Relaxed structures: Ti4Al3

One point defect at a time was put into Ti4Al3: Al vacancy; Ti vacancy (15-fold site). The perfect cell has 28 atoms. Its lattice was held, and the atoms relaxed.

A neutral Al vacancy in Ti4Al3 (Cmmm), 28-atom cell, relaxed in r2SCAN:
{"group": "C2/m", "cell": {"a": 10.296, "b": 9.863, "c": 10.296, "beta": 120.0}, "sites": [["Al", "2b", 0, 0.5, 0], ["Al", "2c", 0, 0, 0.5], ["Al", "2d", 0, 0.5, 0.5], ["Al", "4i", 0.2376, 0, 0.2425], ["Al", "4i", 0.2386, 0, 0.9956], ["Al", "4i", 0.2479, 0.5, 0.2494], ["Al", "4i", 0.2483, 0.5, 0.499], ["Ti", "8j", 0.0012, 0.1357, 0.7433], ["Ti", "8j", 0.0043, 0.3659, 0.7516], ["Ti", "8j", 0.1668, 0.2506, 0.5845], ["Ti", "8j", 0.1705, 0.252, 0.0842]]}

A neutral Al vacancy in Ti4Al3 (Cmmm), 28-atom cell, relaxed in PBEsol:
{"group": "C2/m", "cell": {"a": 10.262, "b": 9.761, "c": 10.262, "beta": 120.0}, "sites": [["Al", "2a", 0, 0, 0], ["Al", "2b", 0, 0.5, 0], ["Al", "2d", 0, 0.5, 0.5], ["Al", "4i", 0.0015, 0.5, 0.7493], ["Al", "4i", 0.0058, 0, 0.7416], ["Al", "4i", 0.2423, 0, 0.505], ["Al", "4i", 0.2493, 0, 0.0009], ["Ti", "8j", 0.0823, 0.2494, 0.9153], ["Ti", "8j", 0.0862, 0.2518, 0.4162], ["Ti", "8j", 0.242, 0.3637, 0.2436], ["Ti", "8j", 0.2468, 0.1338, 0.2517]]}

A neutral Ti vacancy (15-fold site) in Ti4Al3 (Cmmm), 28-atom cell, relaxed in r2SCAN:
{"group": "Fmm2", "cell": {"a": 9.863, "b": 10.296, "c": 17.833}, "sites": [["Al", "8b", 0.25, 0.25, 0.4997], ["Al", "8d", 0.2472, 0, 0.25], ["Al", "16e", 0.2483, 0.1249, 0.1253], ["Al", "16e", 0.2497, 0.1257, 0.8749], ["Ti", "4a", 0, 0, 0.1652], ["Ti", "4a", 0, 0, 0.6664], ["Ti", "4a", 0, 0, 0.8334], ["Ti", "8c", 0, 0.2493, 0.9175], ["Ti", "8c", 0, 0.2496, 0.0835], ["Ti", "8d", 0.114, 0, 0.5044], ["Ti", "8d", 0.1169, 0, 0.9994], ["Ti", "16e", 0.1166, 0.243, 0.748]]}

A neutral Ti vacancy (15-fold site) in Ti4Al3 (Cmmm), 28-atom cell, relaxed in PBEsol:
{"group": "Fmm2", "cell": {"a": 9.761, "b": 10.262, "c": 17.774}, "sites": [["Al", "8b", 0.25, 0.25, 0.4998], ["Al", "8d", 0.2458, 0, 0.2501], ["Al", "16e", 0.2483, 0.1249, 0.1253], ["Al", "16e", 0.2494, 0.1257, 0.3749], ["Ti", "4a", 0, 0, 0.1641], ["Ti", "4a", 0, 0, 0.6664], ["Ti", "4a", 0, 0, 0.8333], ["Ti", "8c", 0, 0.2486, 0.9178], ["Ti", "8c", 0, 0.2498, 0.0834], ["Ti", "8d", 0.1142, 0, 0.5043], ["Ti", "8d", 0.1167, 0, 0.9993], ["Ti", "16e", 0.1167, 0.2428, 0.7482]]}
